Relaxed structures: Ge3C2

One point defect at a time was put into Ge3C2: C vacancy (site 2 of 2); Ge vacancy (next to 2 C); H interstitial. The perfect cell has 30 atoms. Its lattice was held, and the atoms relaxed.

Ge3C2 (Imm2), relaxed in r2SCAN:
{"group": "Imm2", "cell": {"a": 3.357, "b": 17.046, "c": 4.779}, "sites": [["C", "4d", 0, 0.2065, 0.7551], ["C", "4d", 0, 0.3912, 0.7499], ["Ge", "2a", 0, 0, 0.7523], ["Ge", "2b", 0, 0.5, 0.9257], ["Ge", "4d", 0, 0.116, 0.0171], ["Ge", "4d", 0, 0.2994, 0.014]]}

A neutral C vacancy (site 2 of 2) in Ge3C2 (Imm2), 30-atom cell, relaxed in r2SCAN:
29
Lattice="-3.3573 0 -4.7794 -6.7147 0 4.7794 -1.6787 8.523 -2.3897" pbc="T T T"
Ge -6.687 8.515 -5.974
Ge -6.708 6.529 -4.715
Ge -3.377 3.52 -4.559
C -5.036 6.6 -3.64
C -8.349 6.75 -3.623
C -5.086 3.489 -3.496
Ge -5.006 8.455 -2.836
Ge -5.058 1.964 -2.275
Ge -1.665 1.978 -2.283
Ge -5.054 5.099 -2.314
Ge -8.368 5.244 -2.272
Ge -1.714 5.212 -2.3
C -3.359 1.832 -1.189
C -6.667 5.029 -1.152
C -3.401 4.994 -1.174
C -6.726 1.879 -1.147
Ge -10.114 8.374 -1.114
Ge -6.74 0.029 -0.356
Ge -10.083 6.051 -0.251
Ge -3.37 3.422 0.081
Ge -6.703 3.467 0.107
Ge -6.687 6.557 0.086
C -8.425 6.658 1.089
Ge -5.011 0.039 1.226
C -8.354 3.542 1.301
C -5.03 3.586 1.255
Ge -5.031 2.06 2.501
C -6.705 1.966 3.617
Ge -6.709 0.01 4.313

A neutral C vacancy (site 2 of 2) in Ge3C2 (Imm2), 30-atom cell, relaxed in PBEsol (doubtful: it relaxed to a cell whose proportions differ from the given one's by over 8%):
29
Lattice="-3.3077 0 -4.7828 -6.6154 0 4.7828 -1.6539 8.5732 -2.3914" pbc="T T T"
Ge -6.525 8.564 -5.959
Ge -3.34 6.215 -4.693
Ge -6.591 6.552 -4.715
Ge -3.31 3.606 -4.59
C -8.26 6.756 -3.67
C -4.993 3.528 -3.499
C -4.978 6.678 -3.549
Ge -4.944 8.552 -2.788
Ge -8.358 5.192 -2.366
Ge -4.963 1.983 -2.29
Ge -1.635 1.993 -2.298
Ge -4.986 5.118 -2.285
C -3.293 1.849 -1.185
C -6.64 1.869 -1.191
C -6.647 5.025 -1.18
C -3.281 5.017 -1.176
Ge -9.958 8.404 -1.069
Ge -6.68 0 -0.429
Ge -6.634 6.567 0.041
Ge -6.622 3.449 0.06
Ge -3.291 3.441 0.063
Ge -5.01 0.039 1.238
C -4.947 3.575 1.17
C -8.279 6.704 1.153
C -8.23 3.533 1.262
Ge -4.974 2.09 2.465
Ge -8.156 5.18 2.476
C -6.603 2.043 3.614
Ge -6.566 0.052 4.275

A neutral Ge vacancy (next to 2 C) in Ge3C2 (Imm2), 30-atom cell, relaxed in r2SCAN:
29
Lattice="-3.3573 0 -4.7794 -6.7147 0 4.7794 -1.6787 8.523 -2.3897" pbc="T T T"
Ge -3.362 3.465 -4.687
Ge -6.674 6.603 -4.702
Ge -3.347 6.604 -4.662
Ge -4.586 0 -3.743
C -8.396 6.696 -3.609
C -5.025 3.521 -3.519
C -5.018 6.677 -3.541
Ge -4.995 1.92 -2.312
Ge -1.668 1.919 -2.272
Ge -8.39 5.113 -2.327
Ge -5.025 5.102 -2.289
Ge -1.683 5.058 -2.297
C -6.717 1.827 -1.219
C -3.339 1.846 -1.151
C -6.714 5.005 -1.167
C -10.071 5.05 -1.171
C -3.347 5.002 -1.129
Ge -6.856 0 -0.352
Ge -3.23 0 -0.287
Ge -6.711 3.41 0.063
Ge -3.346 3.421 0.1
Ge -6.759 6.539 0.119
Ge -8.826 0 1.02
Ge -5.083 0 1.228
C -8.392 3.472 1.219
C -5.035 3.518 1.222
C -8.417 6.476 1.17
Ge -5.081 1.984 2.509
C -6.738 2.047 3.56

A neutral Ge vacancy (next to 2 C) in Ge3C2 (Imm2), 30-atom cell, relaxed in PBEsol (doubtful: it relaxed to a cell whose proportions differ from the given one's by over 8%):
29
Lattice="-3.3077 0 -4.7828 -6.6154 0 4.7828 -1.6539 8.5732 -2.3914" pbc="T T T"
Ge -3.31 3.491 -4.686
Ge -6.581 6.636 -4.72
Ge -3.293 6.641 -4.667
Ge -4.523 0 -3.768
C -8.265 6.73 -3.607
C -4.952 6.715 -3.551
C -4.956 3.548 -3.524
Ge -4.927 1.937 -2.329
Ge -1.639 1.932 -2.275
Ge -8.263 5.143 -2.325
Ge -4.955 5.133 -2.297
Ge -1.656 5.083 -2.295
C -6.611 1.843 -1.216
C -3.298 1.858 -1.159
C -6.614 5.032 -1.161
C -9.917 5.079 -1.163
C -3.302 5.026 -1.132
Ge -6.743 0 -0.375
Ge -3.2 0 -0.317
Ge -6.61 3.43 0.066
Ge -3.301 3.441 0.094
Ge -6.658 6.568 0.127
Ge -8.689 0 1.012
Ge -5.008 0 1.25
C -8.264 3.494 1.229
C -4.961 3.542 1.23
C -8.29 6.526 1.2
Ge -5.004 2.005 2.518
C -6.637 2.047 3.591

A neutral H interstitial in Ge3C2 (Imm2), 30-atom cell, relaxed in r2SCAN:
31
Lattice="-3.3573 0 -4.7794 -6.7147 0 4.7794 -1.6787 8.523 -2.3897" pbc="T T T"
Ge -3.37 3.453 -4.709
Ge -6.72 6.461 -4.736
Ge -3.334 6.585 -4.717
C -5.05 3.564 -3.593
C -8.37 6.36 -3.615
C -5.042 6.691 -3.622
Ge -5.122 0.012 -3.499
Ge -8.194 8.156 -2.983
Ge -1.655 1.978 -2.35
Ge -5.086 2.061 -2.321
Ge -8.379 5.004 -2.302
Ge -5.048 5.146 -2.346
Ge -1.679 5.112 -2.321
C -6.768 2.315 -1.288
C -3.374 1.851 -1.246
C -10.068 5.012 -1.169
C -3.357 4.972 -1.219
C -6.717 5.149 -1.185
H -6.803 1.464 -0.632
Ge -3.402 0.014 -0.41
Ge -3.372 3.406 0.039
Ge -6.719 3.643 0.069
Ge -6.698 6.575 0.128
Ge -8.195 0 1.112
C -5.061 3.484 1.185
C -8.394 3.562 1.212
C -8.396 6.698 1.225
Ge -5.035 0.013 1.301
Ge -5.079 2.031 2.466
C -6.736 1.875 3.605
Ge -6.718 0.027 4.475

A neutral H interstitial in Ge3C2 (Imm2), 30-atom cell, relaxed in PBEsol (doubtful: it relaxed to a cell whose proportions differ from the given one's by over 8%):
31
Lattice="-3.3077 0 -4.7828 -6.6154 0 4.7828 -1.6539 8.5732 -2.3914" pbc="T T T"
Ge -3.301 3.472 -4.703
Ge -6.621 6.462 -4.749
Ge -3.277 6.62 -4.717
C -8.273 6.37 -3.66
C -4.965 3.592 -3.59
C -4.971 6.731 -3.629
Ge -5.104 0.009 -3.475
Ge -8.215 8.26 -3.307
Ge -4.968 5.176 -2.355
Ge -4.984 2.093 -2.316
Ge -8.261 5.036 -2.314
Ge -1.644 5.134 -2.316
C -3.306 1.856 -1.24
C -6.614 2.309 -1.22
C -9.913 5.036 -1.157
C -3.305 4.977 -1.224
C -6.622 5.175 -1.207
Ge -3.411 0.008 -0.427
H -6.589 1.55 -0.43
Ge -3.312 3.416 0.047
Ge -6.594 3.696 0.088
Ge -6.643 6.612 0.082
Ge -7.982 0.002 1.116
Ge -5.144 0.033 1.23
C -4.961 3.493 1.22
C -8.25 3.584 1.225
C -8.274 6.728 1.249
Ge -8.22 1.991 2.443
Ge -4.966 2.016 2.507
C -6.615 1.881 3.64
Ge -6.618 0.018 4.501
